Relaxed structures: AgBiV4O12

A uniaxial stress strained AgBiV4O12 along [010]. Positive strain is tensile. Indices refer to the conventional cell of the ordered crystal (P-1). The atoms and the rest of the lattice relaxed, so that the only stress is the imposed one.

AgBiV4O12 (P-1), -1.5% uniaxial strain along [010], relaxed in PBE (VASP):
{"group": "P-1", "cell": {"a": 5.668, "b": 7.178, "c": 7.376, "alpha": 89.82, "beta": 81.57, "gamma": 71.42}, "sites": [["Ag", "1b", 0, 0, 0.5], ["Bi", "1g", 0, 0.5, 0.5], ["O", "2i", 0.2283, 0.4372, 0.7484], ["O", "2i", 0.24, 0.9475, 0.7357], ["O", "2i", 0.2512, 0.1985, 0.3546], ["O", "2i", 0.2602, 0.6727, 0.3546], ["O", "2i", 0.4494, 0.8873, 0.104], ["O", "2i", 0.4726, 0.3819, 0.0997], ["V", "2i", 0.4979, 0.6274, 0.1733], ["V", "2i", 0.4991, 0.1227, 0.1777]]}

AgBiV4O12 (P-1), +1.5% uniaxial strain along [010], relaxed in PBE (VASP):
{"group": "P-1", "cell": {"a": 5.675, "b": 7.247, "c": 7.396, "alpha": 89.89, "beta": 70.88, "gamma": 80.63}, "sites": [["Ag", "1c", 0, 0.5, 0], ["Bi", "1g", 0, 0.5, 0.5], ["O", "2i", 0.2243, 0.7509, 0.4374], ["O", "2i", 0.2361, 0.7351, 0.948], ["O", "2i", 0.2498, 0.3518, 0.2014], ["O", "2i", 0.258, 0.353, 0.6713], ["O", "2i", 0.4649, 0.1061, 0.8836], ["O", "2i", 0.4931, 0.1, 0.3769], ["V", "2i", 0.4946, 0.8252, 0.8785], ["V", "2i", 0.4978, 0.8298, 0.3731]]}

AgBiV4O12 (P-1), +3% uniaxial strain along [010], relaxed in PBE (VASP):
{"group": "P-1", "cell": {"a": 5.667, "b": 7.181, "c": 7.506, "alpha": 89.91, "beta": 70.57, "gamma": 80.27}, "sites": [["Ag", "1c", 0, 0.5, 0], ["Bi", "1g", 0, 0.5, 0.5], ["O", "2i", 0.2205, 0.754, 0.4384], ["O", "2i", 0.2324, 0.7366, 0.9486], ["O", "2i", 0.2506, 0.3519, 0.2024], ["O", "2i", 0.2584, 0.3535, 0.6702], ["O", "2i", 0.4697, 0.1074, 0.8826], ["O", "2i", 0.4988, 0.1003, 0.3755], ["V", "2i", 0.4919, 0.8266, 0.879], ["V", "2i", 0.4958, 0.8315, 0.3731]]}

AgBiV4O12 (P-1), +3% uniaxial strain along [010], other dimensions held, relaxed in PBE (VASP):
{"group": "P-1", "cell": {"a": 5.688, "b": 7.311, "c": 7.506, "alpha": 89.86, "beta": 70.63, "gamma": 81.03}, "sites": [["Ag", "1c", 0, 0.5, 0], ["Bi", "1g", 0, 0.5, 0.5], ["O", "2i", 0.2389, 0.3422, 0.2065], ["O", "2i", 0.241, 0.7411, 0.4347], ["O", "2i", 0.2419, 0.3416, 0.6738], ["O", "2i", 0.2487, 0.7293, 0.9436], ["O", "2i", 0.4652, 0.1053, 0.8837], ["O", "2i", 0.4935, 0.0985, 0.3767], ["V", "2i", 0.4941, 0.1685, 0.6292], ["V", "2i", 0.4992, 0.1729, 0.1235]]}
